Relaxed structures: YTi2N3

Biaxial strain was applied to YTi2N3 in the (001) plane. Positive strain is tensile. The atoms and the rest of the lattice relaxed, so that the only stress is the imposed one.

YTi2N3 (I4/mmm), relaxed in TM (VASP):
{"group": "I4/mmm", "cell": {"a": 3.188, "c": 13.287}, "sites": [["N", "2b", 0, 0, 0.5], ["N", "4e", 0, 0, 0.176], ["Ti", "4e", 0, 0, 0.3282], ["Y", "2a", 0, 0, 0]]}

YTi2N3 (I4/mmm), -1% biaxial strain in the (001) plane, relaxed in r2SCAN (VASP):
{"group": "I4/mmm", "cell": {"a": 3.16, "c": 13.384}, "sites": [["N", "2b", 0, 0, 0.5], ["N", "4e", 0, 0, 0.176], ["Ti", "4e", 0, 0, 0.3268], ["Y", "2a", 0, 0, 0]]}

YTi2N3 (I4/mmm), -1% biaxial strain in the (001) plane, relaxed in PBEsol (VASP):
{"group": "I4/mmm", "cell": {"a": 3.135, "c": 13.244}, "sites": [["N", "2b", 0, 0, 0.5], ["N", "4e", 0, 0, 0.1759], ["Ti", "4e", 0, 0, 0.3277], ["Y", "2a", 0, 0, 0]]}

YTi2N3 (I4/mmm), -1% biaxial strain in the (001) plane, relaxed in TM (VASP):
{"group": "I4/mmm", "cell": {"a": 3.156, "c": 13.346}, "sites": [["N", "2b", 0, 0, 0.5], ["N", "4e", 0, 0, 0.1757], ["Ti", "4e", 0, 0, 0.3279], ["Y", "2a", 0, 0, 0]]}

YTi2N3 (I4/mmm), +1% biaxial strain in the (001) plane, relaxed in r2SCAN (VASP):
{"group": "I4/mmm", "cell": {"a": 3.224, "c": 13.242}, "sites": [["N", "2b", 0, 0, 0.5], ["N", "4e", 0, 0, 0.1767], ["Ti", "4e", 0, 0, 0.3276], ["Y", "2a", 0, 0, 0]]}

YTi2N3 (I4/mmm), +1% biaxial strain in the (001) plane, relaxed in PBEsol (VASP):
{"group": "I4/mmm", "cell": {"a": 3.198, "c": 13.124}, "sites": [["N", "2b", 0, 0, 0.5], ["N", "4e", 0, 0, 0.1765], ["Ti", "4e", 0, 0, 0.3283], ["Y", "2a", 0, 0, 0]]}

YTi2N3 (I4/mmm), +1% biaxial strain in the (001) plane, relaxed in TM (VASP):
{"group": "I4/mmm", "cell": {"a": 3.219, "c": 13.22}, "sites": [["N", "2b", 0, 0, 0.5], ["N", "4e", 0, 0, 0.1763], ["Ti", "4e", 0, 0, 0.3286], ["Y", "2a", 0, 0, 0]]}

YTi2N3 (I4/mmm), +2% biaxial strain in the (001) plane, relaxed in r2SCAN (VASP):
{"group": "I4/mmm", "cell": {"a": 3.256, "c": 13.179}, "sites": [["N", "2b", 0, 0, 0.5], ["N", "4e", 0, 0, 0.1769], ["Ti", "4e", 0, 0, 0.3279], ["Y", "2a", 0, 0, 0]]}

YTi2N3 (I4/mmm), +2% biaxial strain in the (001) plane, relaxed in PBEsol (VASP):
{"group": "I4/mmm", "cell": {"a": 3.23, "c": 13.07}, "sites": [["N", "2b", 0, 0, 0.5], ["N", "4e", 0, 0, 0.1768], ["Ti", "4e", 0, 0, 0.3286], ["Y", "2a", 0, 0, 0]]}

YTi2N3 (I4/mmm), +2% biaxial strain in the (001) plane, relaxed in TM (VASP):
{"group": "I4/mmm", "cell": {"a": 3.251, "c": 13.172}, "sites": [["N", "2b", 0, 0, 0.5], ["N", "4e", 0, 0, 0.1766], ["Ti", "4e", 0, 0, 0.3287], ["Y", "2a", 0, 0, 0]]}

YTi2N3 (I4/mmm), +2% biaxial strain in the (001) plane, other dimensions held, relaxed in r2SCAN (VASP):
{"group": "I4/mmm", "cell": {"a": 3.256, "c": 13.312}, "sites": [["N", "2b", 0, 0, 0.5], ["N", "4e", 0, 0, 0.177], ["Ti", "4e", 0, 0, 0.3272], ["Y", "2a", 0, 0, 0]]}

YTi2N3 (I4/mmm), +2% biaxial strain in the (001) plane, other dimensions held, relaxed in PBEsol (VASP):
{"group": "I4/mmm", "cell": {"a": 3.23, "c": 13.182}, "sites": [["N", "2b", 0, 0, 0.5], ["N", "4e", 0, 0, 0.1768], ["Ti", "4e", 0, 0, 0.328], ["Y", "2a", 0, 0, 0]]}

YTi2N3 (I4/mmm), +2% biaxial strain in the (001) plane, other dimensions held, relaxed in TM (VASP):
{"group": "I4/mmm", "cell": {"a": 3.251, "c": 13.286}, "sites": [["N", "2b", 0, 0, 0.5], ["N", "4e", 0, 0, 0.1766], ["Ti", "4e", 0, 0, 0.3281], ["Y", "2a", 0, 0, 0]]}
